Relaxed structures: Ni2GaGe2

Films of Ni2GaGe2 were cut with (010) or (100) faces. Each has the bulk's composition, and bare surfaces. Indices refer to the conventional cell of the ordered crystal (Pmmn). The in-plane lattice was held at the bulk's, and all atoms relaxed.

The (010) surface of Ni2GaGe2 (Pmmn), 8.2 Å film, relaxed in r2SCAN:
20
Lattice="8.4036 0 0 0 4.0253 0 0 0 19.1543" pbc="T T F"
Ga 6.921 0 6.341
Ge 1.35 0 6.367
Ge 4.261 0 6.465
Ni 2.734 2.013 6.528
Ni 0.069 2.013 6.679
Ge 4.16 2.013 8.435
Ge 6.916 2.013 8.455
Ni 5.531 0 8.621
Ni 8.34 0 8.608
Ga 1.488 2.013 8.575
Ni 0.064 2.013 10.546
Ni 2.873 2.013 10.533
Ga 6.916 0 10.579
Ge 1.488 0 10.699
Ge 4.244 0 10.719
Ni 8.335 0 12.475
Ni 5.669 0 12.627
Ge 4.142 2.013 12.689
Ga 1.482 2.013 12.813
Ge 7.054 2.013 12.787

The (010) surface of Ni2GaGe2 (Pmmn), 8.2 Å film, relaxed in PBEsol:
20
Lattice="8.4053 0 0 0 4.0192 0 0 0 19.1543" pbc="T T F"
Ga 6.933 0 6.334
Ge 1.373 0 6.391
Ge 4.253 0 6.474
Ni 2.735 2.01 6.552
Ni 0.085 2.01 6.683
Ge 6.919 2.01 8.446
Ge 4.166 2.01 8.458
Ni 5.543 0 8.613
Ni 8.339 0 8.606
Ga 1.486 2.01 8.587
Ni 0.067 2.01 10.548
Ni 2.862 2.01 10.542
Ga 6.919 0 10.567
Ge 1.486 0 10.709
Ge 4.24 0 10.697
Ni 8.32 0 12.471
Ni 5.67 0 12.602
Ge 4.152 2.01 12.68
Ga 1.472 2.01 12.82
Ge 7.032 2.01 12.763
